Relaxed structures: MnCo

In MnCo, every Co atom was replaced by Fe, Ni or Pd. Each began in the structure of MnCo, and the atoms and the lattice relaxed within its symmetry.

MnPd (Cmmm), spin-polarized, not the ground state, relaxed in PBEsol:
{"group": "Cmmm", "cell": {"a": 3.458, "b": 12.446, "c": 4.0}, "sites": [["Mn", "2a", 0, 0, 0], ["Mn", "4j", 0, 0.1657, 0.5], ["Pd", "2c", 0, 0.5, 0.5], ["Pd", "4i", 0, 0.3365, 0]]}

MnPd (Cmmm), spin-polarized, not the ground state, relaxed in r2SCAN:
{"group": "Cmmm", "cell": {"a": 3.407, "b": 12.913, "c": 4.11}, "sites": [["Mn", "2a", 0, 0, 0], ["Mn", "4j", 0, 0.1643, 0.5], ["Pd", "2c", 0, 0.5, 0.5], ["Pd", "4i", 0, 0.3368, 0]]}

MnPd (Cmmm), spin-polarized, not the ground state, relaxed in HSE06 (doubtful: it relaxed to a cell whose proportions differ from the given one's by over 8%):
{"group": "Cmmm", "cell": {"a": 3.379, "b": 13.291, "c": 4.198}, "sites": [["Mn", "2a", 0, 0, 0], ["Mn", "4j", 0, 0.163, 0.5], ["Pd", "2c", 0, 0.5, 0.5], ["Pd", "4i", 0, 0.337, 0]]}
